Monoclinic SnSi2Ge2C from first principles

This crystal was modelled from SnGe4C (Cm; itself made from Ge by substitution) by making a 1 + 1 superlattice of Ge and Si (010) planes (on the ordered crystal's own axes).

How was it computed?
The geometry is from r2SCAN (VASP, 520 eV cutoff) under symmetry constraints. Values from PBEsol (Quantum ESPRESSO) follow a separate relaxation.

Computing times, on virtual CPUs of a shared Intel Xeon server
Method | k-points | One run
r2SCAN (VASP) | 8×6×3 | not given
r2SCAN (GPAW) | 8×6×3 | 3.7 min on 8 CPUs
PBEsol (Quantum ESPRESSO) | 8×6×3 | not given
TASK (VASP) | 8×6×3 | not given
HSE06 (VASP) | 8×6×4 | not given
One run is the wall time to compute the 12-atom cell from scratch, at fixed geometry with those k-points, plus any analysis of its bands, orbitals and charges, which differs between methods. HSE06 (VASP) takes its exact exchange from every second k-point along each axis.

The formation energy's elemental references include diamond-cubic C. The density of states is a broadened average over interpolated bands, and can be 20% or more from the value at the Fermi level itself. A review of the runs doubts the density of states from r2SCAN (VASP), as the k-mesh, or the interpolation on it, may be too coarse.

Where are the atoms?
data_SnSi2Ge2C
_symmetry_space_group_name_H-M 'Pm'
_symmetry_Int_Tables_number 6
_cell_length_a 5.395
_cell_length_b 3.734
_cell_length_c 11.444
_cell_angle_alpha 90
_cell_angle_beta 90.55
_cell_angle_gamma 90
loop_
_atom_site_label
_atom_site_fract_x
_atom_site_fract_y
_atom_site_fract_z
C1 0.9964 0 0.0152
C2 0.478 0.5 0.5081
Si1 0.303 0 0.502
Ge1 0.8001 0.5 0.0084
Si2 0.0392 0 0.3364
Ge2 0.5402 0.5 0.8343
Si3 0.9951 0 0.648
Ge3 0.4773 0.5 0.1559
Si4 0.2105 0 0.1466
Ge4 0.7235 0.5 0.6407
Sn1 0.2139 0 0.8514
Sn2 0.7228 0.5 0.3529

What is known of its stability?
In r2SCAN it is unstable against its elements.

What does the calculation predict?
Formation energy (eV/atom): r2SCAN gives 0.348, PBEsol gives 0.335
Volume per atom (Å³): r2SCAN gives 19.21, PBEsol gives 18.97
Density of states within 0.4 eV of E_F (states/eV per atom): r2SCAN gives 0.10, PBEsol gives 0.15

It has no band gap in r2SCAN. It has none in HSE06 either. The machine-learned potential MACE-MPA-0 has no result, as it relaxes the crystal to another structure.